Relaxed structures: In3PAs2

Films of In3PAs2 with (010) faces were cut to different thicknesses. Each has the bulk's composition, and bare surfaces. Indices refer to the conventional cell of the ordered crystal (Imm2). On the cubic axes of the simpler crystal in which P and As aren't told apart, (010) is of the type {110}. The in-plane lattice was held at the bulk's, and all atoms relaxed.

In3PAs2 (Imm2), relaxed in LDA (GPAW):
{"group": "Imm2", "cell": {"a": 4.208, "b": 12.621, "c": 5.943}, "sites": [["As", "4d", 0, 0.1661, 0.0008], ["In", "2a", 0, 0, 0.2599], ["In", "4d", 0, 0.3374, 0.245], ["P", "2b", 0, 0.5, 0.9985]]}

The (010) surface of In3PAs2 (Imm2), 6.3 Å film, relaxed in LDA (GPAW):
6
Lattice="4.2077 0 0 0 5.9428 0 0 0 17.2081" pbc="T T F"
As 2.104 2.939 6.244
In 0 4.272 6.913
P 0 0.218 8.604
In 2.104 1.704 8.604
In 0 4.272 10.295
As 2.104 2.939 10.964

The (010) surface of In3PAs2 (Imm2), 12.7 Å film, relaxed in LDA (GPAW):
12
Lattice="4.2077 0 0 0 5.9428 0 0 0 23.5407" pbc="T T F"
As 2.104 2.893 6.245
In 0 4.147 7.045
In 2.104 1.54 8.494
P 0 0.117 8.649
As 2.104 3.054 10.649
In 0 4.592 10.73
In 2.104 1.62 12.81
As 0 0.082 12.892
P 2.104 3.089 14.892
In 0 4.511 15.047
In 2.104 1.176 16.496
As 0 5.864 17.295

The (010) surface of In3PAs2 (Imm2), 19.0 Å film, relaxed in LDA (GPAW):
18
Lattice="4.2077 0 0 0 5.9428 0 0 0 29.8733" pbc="T T F"
As 2.104 2.853 6.259
In 0 4.115 7.043
In 2.104 1.514 8.517
P 0 0.088 8.642
As 2.104 3.014 10.682
In 0 4.552 10.71
As 0 0.068 12.854
In 2.104 1.59 12.864
P 2.104 3.038 14.937
In 0 4.456 14.937
As 0 0.068 17.02
In 2.104 1.59 17.01
As 2.104 3.014 19.191
In 0 4.552 19.164
P 0 0.088 21.231
In 2.104 1.514 21.356
In 0 4.115 22.831
As 2.104 2.853 23.614
